Crystal record: BaCaSn2O6 (Pmm2)

BaCaSn2O6 was modelled from BaCaTi2O6 (Pmm2; itself made from BaTiO3 by substitution) by replacing Ti by Sn.

Structure relaxed by PBEsol in the program VASP. Relaxed separately: the machine-learned potential SevenNet-l3i5.

Computing times, on virtual CPUs of a shared server
Method | k-points | One run
PBEsol (VASP) | 7×5×5 | 3.2 min on 1 CPU
SevenNet-l3i5 | n/a | under 1 s on 1 CPU
One run is the wall time to compute the 10-atom cell from scratch, at fixed geometry with those k-points, plus any analysis of its bands, orbitals and charges, which differs between methods.

A machine-learned potential finds that this structure, once disturbed, distorts and gains at least 41 meV per atom.

The crystal is orthorhombic (Pmm2). Its primitive cell in fractional coordinates:
a, b, c = 4.07, 5.768, 5.818 Å; α, β, γ = 90°, 90°, 90°
O 0.5 0.2513 0.7425
O 0.5 0.7487 0.7425
O 0 0 0.4613
O 0.5 0.7631 0.2318
O 0.5 0.2369 0.2318
O 0 0.5 0.0026
Ca 0 0 0.0526
Sn 0.5 0 0.5012
Sn 0.5 0.5 0.9947
Ba 0 0.5 0.4987

Sn has 6 O at 2.02 to 2.08 Å.

At 0 K, SevenNet-l3i5 finds it unstable, with imaginary vibration at the zone centre (down to 124i cm⁻¹).

Property | Method and value
Band gap (eV) | PBEsol gives 1.12
Formation energy (eV/atom) | PBEsol gives −2.255, SevenNet-l3i5 gives −2.127
Volume per atom (Å³) | PBEsol gives 13.66, SevenNet-l3i5 gives 14.16
Harmonic-mean electron mass (m_e) | PBEsol gives 0.189

In PBEsol the gap is nearly direct; the valence edge is mainly O p; the conduction edge is mainly Sn s and O s.